Crystal record: Fe3PtNi2 (Pmma)

The starting structure is that of NiFe (P4/mmm), with 1/3 of the Ni replaced by Pt in one ordered arrangement.

We optimised the atoms and lattice with plane-wave PBEsol, keeping the symmetry. We then ran the hybrid HSE06 on the result. For comparison we relaxed it with the machine-learned potential MACE-MPA-0.

Computing times, on virtual CPUs of a shared Intel Xeon server
Method | k-points | One run
PBEsol | 9×9×3 | 88 s on 6 CPUs
r2SCAN | 9×9×3 | 1.8 min on 4 CPUs
HSE06 | 9×9×3 | 11 min on 16 CPUs
HISS | 9×9×3 | 48 min on 16 CPUs
MACE-MPA-0 | n/a | under 1 s on 1 CPU
PBEsol+DMFT (w2dynamics) | 10×10×4 | not given
One run is the wall time to compute the 12-atom cell from scratch, at fixed geometry with those k-points, plus any analysis of its bands, orbitals and charges, which differs between methods. DMFT's k-points and times are for primitive cells, which can have fewer atoms, and one run covers its bands and all the iterations of its loop.

HSE06 tends to make a metal's bands too wide and its moments too large, so a GGA is often nearer to measurement. Bulk Fe3PtNi2 was computed with parallel spins. At its relaxed geometry under PBEsol, the lower of two antiparallel starts ends about 20 meV per magnetic atom higher, and no other order was tried.

The crystal is orthorhombic (Pmma). Its primitive cell in POSCAR format:
Fe3PtNi2
1.0
3.6349 0 0
0 3.6245 0
0 0 10.6467
Fe Ni Pt
6 4 2
Direct
0.75 0 0.9215
0.25 0 0.0785
0.75 0 0.235
0.25 0 0.4061
0.75 0 0.5939
0.25 0 0.765
0.75 0.5 0.0783
0.25 0.5 0.2361
0.75 0.5 0.7639
0.25 0.5 0.9217
0.75 0.5 0.4067
0.25 0.5 0.5933

At 0 K, MACE-MPA-0 finds no imaginary vibration in a supercell of 48 atoms.

Property | Method and value
Formation energy (eV/atom) | PBEsol gives −0.099, MACE-MPA-0 gives −0.109
Spin moment per atom (μB) | PBEsol gives 1.60, HSE06 gives 1.84
Volume per atom (Å³) | PBEsol gives 11.69, MACE-MPA-0 gives 12.35
Bulk modulus (GPa) | MACE-MPA-0 gives 185

It has no band gap in PBEsol, and the states at the Fermi level are mainly Fe d and Ni d. It has none in HSE06 or HISS either. The force field EAM has no result, as it relaxes the parent to another structure. Dynamical mean-field theory (PBEsol+DMFT in w2dynamics; U = 6.6 eV and J = 0.82 eV on Fe d; U = 8.5 eV and J = 0.93 eV on Ni d) describes the paramagnet at 600 K. Such results depend on U and J. The paramagnet is a bad metal, in which d electrons of Fe scatter too strongly to form quasiparticles, so it has no mass enhancement. It has unscreened d moments of up to 2.4 μB.